Relaxed structures: SnGe4Si7

A uniaxial stress strained SnGe4Si7 along [010]. Positive strain is tensile. Indices refer to the conventional cell of the ordered crystal (Cm). The atoms and the rest of the lattice relaxed, so that the only stress is the imposed one.

SnGe4Si7 (Cm), relaxed in PBE:
{"group": "Cm", "cell": {"a": 20.765, "b": 3.994, "c": 6.929, "beta": 109.47}, "sites": [["Ge", "2a", 0.123, 0, 0.1192], ["Ge", "2a", 0.2435, 0.5, 0.7624], ["Ge", "2a", 0.4166, 0.5, 0.2493], ["Ge", "2a", 0.4264, 0, 0.7611], ["Si", "2a", 0.0818, 0, 0.7414], ["Si", "2a", 0.0837, 0.5, 0.256], ["Si", "2a", 0.1211, 0.5, 0.6233], ["Si", "2a", 0.2481, 0, 0.2305], ["Si", "2a", 0.2902, 0.5, 0.1267], ["Si", "2a", 0.4619, 0, 0.1328], ["Si", "2a", 0.462, 0.5, 0.6249], ["Sn", "2a", 0.2923, 0, 0.6223]]}

SnGe4Si7 (Cm), +0.75% uniaxial strain along [010], relaxed in r2SCAN:
{"group": "Cm", "cell": {"a": 20.551, "b": 3.99, "c": 6.858, "beta": 109.35}, "sites": [["Ge", "2a", 0.074, 0.5, 0.2396], ["Ge", "2a", 0.0834, 0, 0.751], ["Ge", "2a", 0.2561, 0, 0.2379], ["Ge", "2a", 0.3771, 0.5, 0.8804], ["Si", "2a", 0.0384, 0, 0.3751], ["Si", "2a", 0.0385, 0.5, 0.8677], ["Si", "2a", 0.2097, 0, 0.8734], ["Si", "2a", 0.252, 0.5, 0.7694], ["Si", "2a", 0.3786, 0, 0.376], ["Si", "2a", 0.4162, 0, 0.7447], ["Si", "2a", 0.418, 0.5, 0.2579], ["Sn", "2a", 0.2079, 0.5, 0.3769]]}

SnGe4Si7 (Cm), +0.75% uniaxial strain along [010], relaxed in PBE:
{"group": "Cm", "cell": {"a": 20.727, "b": 4.024, "c": 6.917, "beta": 109.35}, "sites": [["Ge", "2a", 0.1229, 0, 0.1195], ["Ge", "2a", 0.2436, 0.5, 0.7621], ["Ge", "2a", 0.4167, 0.5, 0.249], ["Ge", "2a", 0.4264, 0, 0.7608], ["Si", "2a", 0.0819, 0, 0.7413], ["Si", "2a", 0.0837, 0.5, 0.2559], ["Si", "2a", 0.1209, 0.5, 0.6236], ["Si", "2a", 0.2481, 0, 0.2303], ["Si", "2a", 0.2901, 0.5, 0.1269], ["Si", "2a", 0.4618, 0, 0.1329], ["Si", "2a", 0.4619, 0.5, 0.6251], ["Sn", "2a", 0.2921, 0, 0.6227]]}

SnGe4Si7 (Cm), +1.5% uniaxial strain along [010], relaxed in r2SCAN:
{"group": "Cm", "cell": {"a": 20.514, "b": 4.02, "c": 6.845, "beta": 109.23}, "sites": [["Ge", "2a", 0.0739, 0.5, 0.24], ["Ge", "2a", 0.0833, 0, 0.7513], ["Ge", "2a", 0.256, 0, 0.2382], ["Ge", "2a", 0.3771, 0.5, 0.8801], ["Si", "2a", 0.0385, 0, 0.3749], ["Si", "2a", 0.0386, 0.5, 0.8676], ["Si", "2a", 0.2098, 0, 0.8732], ["Si", "2a", 0.2519, 0.5, 0.7697], ["Si", "2a", 0.3787, 0, 0.3757], ["Si", "2a", 0.4161, 0, 0.7448], ["Si", "2a", 0.4179, 0.5, 0.2581], ["Sn", "2a", 0.2081, 0.5, 0.3766]]}

SnGe4Si7 (Cm), +1.5% uniaxial strain along [010], relaxed in PBE:
{"group": "Cm", "cell": {"a": 20.689, "b": 4.054, "c": 6.904, "beta": 109.22}, "sites": [["Ge", "2a", 0.1229, 0, 0.1198], ["Ge", "2a", 0.2437, 0.5, 0.7618], ["Ge", "2a", 0.4167, 0.5, 0.2488], ["Ge", "2a", 0.4265, 0, 0.7604], ["Si", "2a", 0.082, 0, 0.7411], ["Si", "2a", 0.0838, 0.5, 0.2558], ["Si", "2a", 0.1208, 0.5, 0.6239], ["Si", "2a", 0.2482, 0, 0.2301], ["Si", "2a", 0.29, 0.5, 0.1271], ["Si", "2a", 0.4617, 0, 0.133], ["Si", "2a", 0.4618, 0.5, 0.6252], ["Sn", "2a", 0.292, 0, 0.6231]]}

SnGe4Si7 (Cm), +2.25% uniaxial strain along [010], relaxed in r2SCAN:
{"group": "Cm", "cell": {"a": 20.475, "b": 4.05, "c": 6.832, "beta": 109.1}, "sites": [["Ge", "2a", 0.0738, 0.5, 0.2404], ["Ge", "2a", 0.0833, 0, 0.7515], ["Ge", "2a", 0.2559, 0, 0.2385], ["Ge", "2a", 0.3772, 0.5, 0.8798], ["Si", "2a", 0.0385, 0, 0.3747], ["Si", "2a", 0.0387, 0.5, 0.8675], ["Si", "2a", 0.2099, 0, 0.873], ["Si", "2a", 0.2518, 0.5, 0.7699], ["Si", "2a", 0.3788, 0, 0.3754], ["Si", "2a", 0.4161, 0, 0.7449], ["Si", "2a", 0.4179, 0.5, 0.2582], ["Sn", "2a", 0.2082, 0.5, 0.3762]]}

SnGe4Si7 (Cm), +2.25% uniaxial strain along [010], relaxed in PBE:
{"group": "Cm", "cell": {"a": 20.65, "b": 4.084, "c": 6.891, "beta": 109.09}, "sites": [["Ge", "2a", 0.1228, 0, 0.1201], ["Ge", "2a", 0.2438, 0.5, 0.7615], ["Ge", "2a", 0.4168, 0.5, 0.2485], ["Ge", "2a", 0.4266, 0, 0.76], ["Si", "2a", 0.082, 0, 0.7409], ["Si", "2a", 0.0838, 0.5, 0.2557], ["Si", "2a", 0.1208, 0.5, 0.6241], ["Si", "2a", 0.2483, 0, 0.2299], ["Si", "2a", 0.29, 0.5, 0.1273], ["Si", "2a", 0.4616, 0, 0.1331], ["Si", "2a", 0.4618, 0.5, 0.6254], ["Sn", "2a", 0.2918, 0, 0.6234]]}

SnGe4Si7 (Cm), +2.25% uniaxial strain along [010], other dimensions held, relaxed in r2SCAN:
12
Lattice="4.0495 0.0023 -0.0014 -0.0039 -6.8681 0.0012 -2.0194 3.4304 -9.7093" pbc="T T T"
Si 0.001 -2.26 -8.08
Si 2.028 1.097 -8.116
Si 0.003 0.021 -7.355
Ge 2.026 -3.452 -7.323
Ge 0.002 0.118 -4.97
Si 2.024 -3.556 -4.89
Si -0.001 -4.556 -4.075
Sn 2.027 -1.153 -4.044
Ge -0.003 -4.591 -1.616
Ge 2.024 -1.144 -1.436
Si 2.022 -5.694 -0.75
Si -0.001 -2.31 -0.747

SnGe4Si7 (Cm), +2.25% uniaxial strain along [010], other dimensions held, relaxed in PBE:
12
Lattice="4.084 0.0003 0.0003 -0.0005 -6.9297 0.0013 -2.0424 3.4622 -9.7894" pbc="T T T"
Si 2.041 1.101 -8.183
Si -0.001 -2.275 -8.148
Ge 2.041 -3.485 -7.382
Si -0.001 0.022 -7.425
Ge 0 0.122 -5.017
Si 2.041 -3.592 -4.926
Si -0.001 -4.593 -4.111
Sn 2.042 -1.167 -4.076
Ge 0 -4.632 -1.627
Ge 2.042 -1.155 -1.439
Si 2.042 -5.744 -0.749
Si 0 -2.332 -0.747
